Relaxed structures: CuMnSe2

In CuMnSe2, every Se atom was replaced by S or Te. Each began in the structure of CuMnSe2, and the atoms and the lattice relaxed within its symmetry.

CuMnS2 (R-3m), held on the lattice of CuMnSe2, spin-polarized, relaxed in PBE (VASP):
{"group": "R-3m", "cell": {"a": 3.713, "c": 18.194}, "sites": [["Cu", "3b", 0, 0, 0.5], ["Mn", "3a", 0, 0, 0], ["S", "6c", 0, 0, 0.2525]]}
